Relaxed structures: Sc6C2Bi3

Films of Sc6C2Bi3 with (101) faces were cut to different thicknesses. Each has the bulk's composition, and bare surfaces. Indices refer to the conventional cell of the ordered crystal (I4/mmm). The in-plane lattice was held at the bulk's, and all atoms relaxed.

Sc6C2Bi3 (I4/mmm), relaxed in PBEsol:
{"group": "I4/mmm", "cell": {"a": 4.418, "c": 23.836}, "sites": [["Bi", "2a", 0, 0, 0], ["Bi", "4e", 0, 0, 0.1836], ["C", "4e", 0, 0, 0.3996], ["Sc", "4e", 0, 0, 0.312], ["Sc", "8g", 0, 0.5, 0.0862]]}

The (101) surface of Sc6C2Bi3 (I4/mmm), 4.3 Å film, relaxed in r2SCAN:
11
Lattice="4.4629 0 0 -2.2314 12.255 0 0 0 16.5947" pbc="T T F"
Sc 0 1.804 6.732
C 2.231 2.121 6.893
Bi 2.231 7.168 7.11
Sc 2.231 4.081 7.61
Sc 0 9.439 7.818
Bi 2.231 11.44 8.297
Sc 2.231 1.187 8.777
Sc 0 6.544 8.985
Bi 0 3.458 9.485
C 0 8.505 9.702
Sc 2.231 8.821 9.863

The (101) surface of Sc6C2Bi3 (I4/mmm), 4.3 Å film, relaxed in PBEsol:
11
Lattice="4.418 0 0 -2.209 12.1212 0 0 0 16.5947" pbc="T T F"
Sc 0 1.794 6.747
C 2.209 2.097 6.917
Bi 2.209 7.108 7.109
Sc 2.209 4.053 7.616
Sc 0 9.334 7.8
Bi 2.209 11.315 8.297
Sc 2.209 1.175 8.795
Sc 0 6.457 8.979
Bi 0 3.401 9.485
C 0 8.413 9.678
Sc 2.209 8.715 9.848

The (101) surface of Sc6C2Bi3 (I4/mmm), 8.7 Å film, relaxed in r2SCAN:
22
Lattice="4.4629 0 0 -2.2314 12.255 0 0 0 20.9392" pbc="T T F"
Sc 0 1.91 6.559
C 2.231 2.28 6.694
Sc 2.231 4.204 7.432
Bi 2.231 7.254 7.39
Sc 0 9.359 7.922
Bi 2.231 11.479 8.036
Sc 2.231 1.19 8.663
Bi 0 3.513 9.28
Sc 0 6.696 9.526
C 0 8.787 9.974
Sc 2.231 9.134 10.078
Sc 0 0.677 10.861
C 2.231 1.023 10.965
Sc 2.231 3.114 11.413
Bi 2.231 6.297 11.659
Sc 0 8.621 12.276
Bi 2.231 10.587 12.904
Sc 2.231 0.452 13.018
Bi 0 2.556 13.549
Sc 0 5.607 13.507
C 0 7.531 14.245
Sc 2.231 7.901 14.38

The (101) surface of Sc6C2Bi3 (I4/mmm), 8.7 Å film, relaxed in PBEsol:
22
Lattice="4.418 0 0 -2.209 12.1212 0 0 0 20.9392" pbc="T T F"
Sc 0 1.921 6.603
C 2.209 2.278 6.746
Bi 2.209 7.2 7.405
Sc 2.209 4.192 7.49
Sc 0 9.281 7.924
Bi 2.209 11.374 8.052
Sc 2.209 1.196 8.696
Bi 0 3.473 9.325
Sc 0 6.622 9.513
C 0 8.7 9.964
Sc 2.209 9.048 10.067
Sc 0 0.656 10.872
C 2.209 1.003 10.975
Sc 2.209 3.082 11.426
Bi 2.209 6.231 11.614
Sc 0 8.508 12.244
Bi 2.209 10.451 12.887
Sc 2.209 0.422 13.016
Sc 0 5.511 13.45
Bi 0 2.503 13.534
C 0 7.425 14.193
Sc 2.209 7.783 14.336

The (101) surface of Sc6C2Bi3 (I4/mmm), 13.0 Å film, relaxed in r2SCAN:
33
Lattice="4.4629 0 0 -2.2314 12.255 0 0 0 25.2837" pbc="T T F"
Sc 0 1.919 6.541
C 2.231 2.297 6.665
Sc 2.231 4.224 7.389
Bi 2.231 7.249 7.386
Sc 0 9.335 7.9
Bi 2.231 11.488 8.019
Sc 2.231 1.201 8.641
Bi 0 3.563 9.242
Sc 0 6.674 9.579
C 0 8.771 9.947
Sc 2.231 9.091 10.035
Sc 0 0.779 10.822
C 2.231 1.12 10.9
Sc 2.231 3.17 11.375
Bi 2.231 6.335 11.791
Sc 0 8.62 12.251
Bi 2.231 10.625 12.642
Sc 2.231 0.376 13.033
Bi 0 2.661 13.493
Sc 0 5.826 13.909
C 0 7.875 14.384
Sc 2.231 8.217 14.462
Sc 2.231 12.16 15.248
C 2.231 0.224 15.337
Sc 2.231 2.322 15.705
Bi 2.231 5.433 16.042
Sc 0 7.795 16.642
Bi 2.231 9.763 17.264
Sc 0 11.916 17.384
Bi 0 1.747 17.898
Sc 0 4.772 17.895
C 0 6.699 18.619
Sc 2.231 7.077 18.743

The (101) surface of Sc6C2Bi3 (I4/mmm), 13.0 Å film, relaxed in PBEsol:
33
Lattice="4.418 0 0 -2.209 12.1212 0 0 0 25.2837" pbc="T T F"
Sc 0 1.918 6.6
C 2.209 2.285 6.727
Sc 2.209 4.205 7.445
Bi 2.209 7.189 7.435
Sc 0 9.258 7.93
Bi 2.209 11.379 8.072
Sc 2.209 1.213 8.69
Bi 0 3.524 9.292
Sc 0 6.599 9.595
C 0 8.685 9.965
Sc 2.209 9.006 10.05
Sc 0 0.777 10.848
C 2.209 1.116 10.931
Sc 2.209 3.158 11.406
Bi 2.209 6.274 11.783
Sc 0 8.524 12.242
Bi 2.209 10.509 12.642
Sc 2.209 0.374 13.042
Bi 0 2.624 13.501
Sc 0 5.74 13.878
C 0 7.781 14.353
Sc 2.209 8.12 14.435
Sc 2.209 12.013 15.234
C 2.209 0.213 15.319
Sc 2.209 2.299 15.689
Bi 2.209 5.374 15.992
Sc 0 7.685 16.594
Bi 2.209 9.64 17.212
Sc 0 11.761 17.354
Bi 0 1.709 17.849
Sc 0 4.692 17.839
C 0 6.613 18.557
Sc 2.209 6.979 18.683
